Monoclinic Sr2SnGeO6 from first principles

This crystal was built from SrSnO3 (Imma) by replacing 50% of the Sn by Ru in an ordered pattern, then replacing Ru by Ge.

The geometry is from r2SCAN (VASP, 520 eV cutoff) under symmetry constraints. Single-point runs followed with r2SCAN-L (VASP). Values from PBEsol (VASP) and the machine-learned potential MACE-MPA-0 follow a separate relaxation.

Computing times, on virtual CPUs of a shared Intel Xeon server
Method | k-points | One run
r2SCAN (VASP) | 8×8×8 | not given
r2SCAN (GPAW) | 8×8×8 | 11 min on 8 CPUs
PBEsol (VASP) | 8×8×8 | not given
r2SCAN-L (VASP) | 8×8×8 | not given
MACE-MPA-0 | n/a | under 1 s on 1 CPU
One run is the wall time to compute the 10-atom cell from scratch, at fixed geometry with those k-points, plus any analysis of its bands, orbitals and charges, which differs between methods.

r2SCAN-L is an orbital-free form of r2SCAN, which takes the density's Laplacian in place of the kinetic energy density. r2SCAN-L typically makes a semiconductor's gap 0.8 eV too narrow.

Monoclinic, C2/m (No. 12), with a = 9.617 Å, b = 5.554 Å, c = 5.592 Å, β = 125.5°
O 4i (0.260, 0, 0.212), 8j (0.025, 0.259, 0.285)
Sr 4i (0.249, 0, 0.747)
Ge 2d (0, 1/2, 1/2)
Sn 2a (0, 0, 0)

At 0 K, MACE-MPA-0 finds it unstable, with imaginary vibration in a supercell of 80 atoms (down to 38i cm⁻¹).

Property | r2SCAN | PBEsol | MACE-MPA-0 | r2SCAN-L
Band gap (eV) | 1.97 | 1.46 | n/a | 1.62
Formation energy (eV/atom) | −2.495 | −2.349 | −2.359 | n/a
Volume per atom (Å³) | 12.17 | 12.15 | 12.54 | n/a
Bulk modulus (GPa) | n/a | n/a | 156 | n/a
Harmonic-mean electron mass (m_e) | 0.302 | 0.354 | n/a | 0.313

In r2SCAN the gap is direct; the valence edge is mainly O p; the conduction edge is mainly Sn s, Ge s and O s.